Relaxed structures: InGaSe2

Films of InGaSe2 with (100) faces were cut to different thicknesses. Each has the bulk's composition, and bare surfaces. Indices refer to the conventional cell of the ordered crystal (I4/mcm). The in-plane lattice was held at the bulk's, and all atoms relaxed.

The (100) surface of InGaSe2 (I4/mcm), 4.1 Å film, relaxed in r2SCAN (our DFT code):
8
Lattice="8.2299 0 0 0 6.0962 0 0 0 15.6698" pbc="T T F"
Se 1.369 2.599 6.546
Se 6.861 5.647 6.546
Ga 0 1.075 7.835
In 4.115 2.599 7.835
Ga 0 4.123 7.835
In 4.115 5.647 7.835
Se 6.861 2.599 9.124
Se 1.369 5.647 9.124

The (100) surface of InGaSe2 (I4/mcm), 4.1 Å film, relaxed in PBEsol (our DFT code):
8
Lattice="8.0979 0 0 0 6.0556 0 0 0 15.6698" pbc="T T F"
Se 1.358 2.582 6.526
Se 6.74 5.61 6.526
Ga 0 1.068 7.835
In 4.049 2.582 7.835
Ga 0 4.096 7.835
In 4.049 5.61 7.835
Se 6.74 2.582 9.144
Se 1.358 5.61 9.144

The (100) surface of InGaSe2 (I4/mcm), 4.1 Å film, relaxed in LDA (CP2K):
8
Lattice="8.0014 0 0 0 6.0246 0 0 0 15.6698" pbc="T T F"
Se 1.351 2.569 6.534
Se 6.651 5.581 6.534
Ga 0 1.062 7.835
In 4.001 2.569 7.835
Ga 0 4.075 7.835
In 4.001 5.581 7.835
Se 6.651 2.569 9.135
Se 1.351 5.581 9.135

The (100) surface of InGaSe2 (I4/mcm), 12.2 Å film, relaxed in r2SCAN (our DFT code):
24
Lattice="8.2299 0 0 0 6.0962 0 0 0 23.7701" pbc="T T F"
Se 1.313 2.599 6.545
Se 6.917 5.647 6.545
In 3.873 2.599 7.845
In 4.357 5.647 7.845
Ga 0 1.075 7.871
Ga 0 4.123 7.871
Se 6.886 2.599 9.184
Se 1.344 5.647 9.184
Se 2.799 2.599 10.55
Se 5.431 5.647 10.55
Ga 4.115 1.075 11.885
In 0 2.599 11.885
Ga 4.115 4.123 11.885
In 0 5.647 11.885
Se 5.431 2.599 13.221
Se 2.799 5.647 13.221
Se 1.344 2.599 14.586
Se 6.886 5.647 14.586
Ga 0 1.075 15.899
In 4.357 2.599 15.925
Ga 0 4.123 15.899
In 3.873 5.647 15.925
Se 6.917 2.599 17.225
Se 1.313 5.647 17.225

The (100) surface of InGaSe2 (I4/mcm), 12.2 Å film, relaxed in PBEsol (our DFT code):
24
Lattice="8.0979 0 0 0 6.0556 0 0 0 23.7701" pbc="T T F"
Se 1.304 2.582 6.596
Se 6.794 5.61 6.596
Ga 0 1.068 7.935
In 3.851 2.582 7.9
Ga 0 4.096 7.935
In 4.247 5.61 7.9
Se 6.729 2.582 9.252
Se 1.369 5.61 9.252
Se 2.72 2.582 10.542
Se 5.378 5.61 10.542
Ga 4.049 1.068 11.885
In 0 2.582 11.885
Ga 4.049 4.096 11.885
In 0 5.61 11.885
Se 5.378 2.582 13.228
Se 2.72 5.61 13.228
Se 1.369 2.582 14.519
Se 6.729 5.61 14.519
Ga 0 1.068 15.835
Ga 0 4.096 15.835
In 4.247 2.582 15.87
In 3.851 5.61 15.87
Se 6.794 2.582 17.174
Se 1.304 5.61 17.174

The (100) surface of InGaSe2 (I4/mcm), 12.2 Å film, relaxed in LDA (CP2K):
24
Lattice="8.0014 0 0 0 6.0246 0 0 0 23.7701" pbc="T T F"
Se 1.298 2.569 6.648
Se 6.703 5.581 6.648
In 3.826 2.569 7.94
In 4.175 5.581 7.94
Ga 0 1.062 7.975
Ga 0 4.075 7.975
Se 6.639 2.569 9.29
Se 1.362 5.581 9.29
Se 2.681 2.569 10.546
Se 5.321 5.581 10.546
Ga 4.001 1.062 11.885
In 0 2.569 11.885
Ga 4.001 4.075 11.885
In 0 5.581 11.885
Se 5.321 2.569 13.224
Se 2.681 5.581 13.224
Se 1.362 2.569 14.48
Se 6.639 5.581 14.48
Ga 0 1.062 15.796
In 4.175 2.569 15.83
Ga 0 4.075 15.796
In 3.826 5.581 15.83
Se 6.703 2.569 17.122
Se 1.298 5.581 17.122
